Relaxed structures: SnSSe

Hydrostatic pressure was applied to SnSSe. The atoms and the lattice relaxed at each pressure.

SnSSe (P3m1), at 0.5 GPa, relaxed in PBE+D3(BJ) (VASP):
{"group": "P3m1", "cell": {"a": 3.747, "c": 5.834}, "sites": [["S", "1b", "1/3", "2/3", 0.2591], ["Se", "1a", 0, 0, 0.7325], ["Sn", "1c", "2/3", "1/3", 0.0084]]}

SnSSe (P3m1), at 1.5 GPa, relaxed in PBE+D3(BJ) (VASP):
{"group": "P3m1", "cell": {"a": 3.733, "c": 5.719}, "sites": [["S", "1b", "1/3", "2/3", 0.2642], ["Se", "1a", 0, 0, 0.7273], ["Sn", "1c", "2/3", "1/3", 0.0085]]}
